Crystal record: CaSnZnCdO4 (Pm)

This crystal was modelled from MgSnZn2O4 (Pmm2; itself made from SnO by substitution) by replacing Mg by Ca, then replacing 50% of the Zn by Cd in an ordered pattern.

HSE06: hybrid DFT (VASP), gave the structure
r2SCAN: meta-GGA DFT (VASP), relaxed for itself
MACE-MPA-0: machine-learned potential, relaxed for itself

Computing times, on virtual CPUs of a shared Intel Xeon server
Method | k-points | One run
HSE06 (VASP) | 4×2×3 | 6.3 min on 6 CPUs
r2SCAN (VASP) | 8×4×6 | 4 min on 4 CPUs
r2SCAN+rVV10 (VASP) | 8×4×6 | 11 min on 2 CPUs
PBEsol0 (VASP) | 4×2×3 | 3 min on 8 CPUs
MACE-MPA-0 | n/a | under 1 s on 1 CPU
One run is the wall time to compute the 8-atom cell from scratch, at fixed geometry with those k-points, plus any analysis of its bands, orbitals and charges, which differs between methods. Semilocal runs correct the energies, forces and stresses of HSE06 (VASP) for a coarse k-mesh, and a single run's time leaves them out.

The cell's proportions changed by 27% as it relaxed. The HSE06 k-mesh is coarse, which can put its gap about 0.05 eV off.

The crystal is monoclinic (Pm). Its primitive cell in JSON:
{"lattice_angstrom": [[3.554, 0.0, 0.0], [0.0, 7.4089, -0.8079], [0.0, -0.5693, 5.067]], "species": ["O", "O", "O", "O", "Ca", "Cd", "Zn", "Sn"], "fractional": [[0.5, 0.0065, 0.6207], [0.0, 0.7735, 0.0274], [0.5, 0.48, 0.9749], [0.0, 0.2401, 0.1254], [0.0, 0.0193, 0.3674], [0.5, 0.7318, 0.7507], [0.5, 0.2063, 0.9273], [0.0, 0.5425, 0.2063]]}

Band gap (eV): HSE06 gives 1.56, r2SCAN gives 1.01
Formation energy (eV/atom): HSE06 gives −1.643, r2SCAN gives −1.781, MACE-MPA-0 gives −1.731
Volume per atom (Å³): HSE06 gives 16.47, r2SCAN gives 16.37, MACE-MPA-0 gives 16.64
Harmonic-mean electron mass (m_e): r2SCAN gives 0.418

In HSE06 the gap is indirect. The hybrid PBEsol0 in the program VASP disagrees on the band gap, giving 2.23 eV. SOGGA typically makes a semiconductor's gap 1.2 eV too narrow. SOGGA in the program VASP disagrees on the band gap, giving 0.59 eV.

At 0 K, PBEsol in the program VASP finds it unstable against strain, though SOGGA in the program VASP finds no imaginary vibration at the zone centre.